Relaxed structures: FeNi7

One point defect at a time was put into FeNi7: Ni-on-Fe antisite; Ni vacancy (site 1 of 3); Fe-on-Ni antisite (site 3 of 3). The perfect cell has 32 atoms. Its lattice was held, and the atoms relaxed.

A neutral Ni-on-Fe antisite in FeNi7 (P4/mmm), 32-atom cell, spin-polarized, relaxed in r2SCAN:
{"group": "I4/mmm", "cell": {"a": 7.008, "c": 13.918}, "sites": [["Fe", "2a", 0, 0, 0], ["Fe", "4e", 0, 0, 0.2492], ["Ni", "2b", 0, 0, 0.5], ["Ni", "4c", 0, 0.5, 0], ["Ni", "4d", 0, 0.5, 0.25], ["Ni", "8f", 0.25, 0.25, 0.25], ["Ni", "8h", 0.25, 0.25, 0], ["Ni", "16n", 0, 0.2508, 0.3754], ["Ni", "16n", 0, 0.2509, 0.1253]]}

A neutral Ni-on-Fe antisite in FeNi7 (P4/mmm), 32-atom cell, spin-polarized, relaxed in PBEsol:
{"group": "I4/mmm", "cell": {"a": 6.951, "c": 13.884}, "sites": [["Fe", "2a", 0, 0, 0], ["Fe", "4e", 0, 0, 0.2499], ["Ni", "2b", 0, 0, 0.5], ["Ni", "4c", 0, 0.5, 0], ["Ni", "4d", 0, 0.5, 0.25], ["Ni", "8f", 0.25, 0.25, 0.25], ["Ni", "8h", 0.2496, 0.2496, 0], ["Ni", "16n", 0, 0.2499, 0.1253], ["Ni", "16n", 0, 0.2503, 0.3751]]}

A neutral Ni vacancy (site 1 of 3) in FeNi7 (P4/mmm), 32-atom cell, spin-polarized, relaxed in r2SCAN:
{"group": "Imm2", "cell": {"a": 7.008, "b": 13.918, "c": 7.008}, "sites": [["Fe", "4d", 0, 0.1256, 0.9994], ["Fe", "4d", 0, 0.3786, 0.994], ["Ni", "2a", 0, 0, 0.2516], ["Ni", "2a", 0, 0, 0.7494], ["Ni", "2b", 0, 0.5, 0.2521], ["Ni", "4c", 0.248, 0, 0.4972], ["Ni", "4c", 0.2482, 0.5, 0.4996], ["Ni", "4d", 0, 0.1252, 0.4992], ["Ni", "4d", 0, 0.2507, 0.7475], ["Ni", "4d", 0, 0.2513, 0.2515], ["Ni", "4d", 0, 0.3783, 0.5074], ["Ni", "8e", 0.2483, 0.2505, 0.5007], ["Ni", "8e", 0.2486, 0.3748, 0.2501], ["Ni", "8e", 0.2495, 0.3759, 0.7506]]}

A neutral Ni vacancy (site 1 of 3) in FeNi7 (P4/mmm), 32-atom cell, spin-polarized, relaxed in PBEsol:
{"group": "Imm2", "cell": {"a": 6.951, "b": 13.884, "c": 6.951}, "sites": [["Fe", "4d", 0, 0.1255, 0.9997], ["Fe", "4d", 0, 0.3777, 0.9946], ["Ni", "2a", 0, 0, 0.2497], ["Ni", "2a", 0, 0, 0.7506], ["Ni", "2b", 0, 0.5, 0.2508], ["Ni", "4c", 0.2487, 0.5, 0.5009], ["Ni", "4c", 0.2498, 0.5, 0.9973], ["Ni", "4d", 0, 0.1251, 0.4992], ["Ni", "4d", 0, 0.2507, 0.7495], ["Ni", "4d", 0, 0.2513, 0.2498], ["Ni", "4d", 0, 0.3781, 0.5065], ["Ni", "8e", 0.2488, 0.2504, 0.5003], ["Ni", "8e", 0.2489, 0.3751, 0.2502], ["Ni", "8e", 0.2491, 0.3761, 0.7507]]}

A neutral Fe-on-Ni antisite (site 3 of 3) in FeNi7 (P4/mmm), 32-atom cell, spin-polarized, relaxed in r2SCAN:
{"group": "I4/mmm", "cell": {"a": 7.008, "c": 13.918}, "sites": [["Fe", "2a", 0, 0, 0], ["Fe", "4c", 0, 0.5, 0], ["Fe", "4d", 0, 0.5, 0.25], ["Ni", "2b", 0, 0, 0.5], ["Ni", "4e", 0, 0, 0.2502], ["Ni", "8f", 0.25, 0.25, 0.25], ["Ni", "8h", 0.2494, 0.2494, 0.5], ["Ni", "16n", 0, 0.249, 0.375], ["Ni", "16n", 0, 0.2492, 0.1251]]}

A neutral Fe-on-Ni antisite (site 3 of 3) in FeNi7 (P4/mmm), 32-atom cell, spin-polarized, relaxed in PBEsol:
{"group": "I4/mmm", "cell": {"a": 6.951, "c": 13.884}, "sites": [["Fe", "2a", 0, 0, 0], ["Fe", "4c", 0, 0.5, 0], ["Fe", "4d", 0, 0.5, 0.25], ["Ni", "2b", 0, 0, 0.5], ["Ni", "4e", 0, 0, 0.2503], ["Ni", "8f", 0.25, 0.25, 0.25], ["Ni", "8h", 0.2498, 0.2498, 0.5], ["Ni", "16n", 0, 0.2496, 0.1248], ["Ni", "16n", 0, 0.25, 0.3749]]}
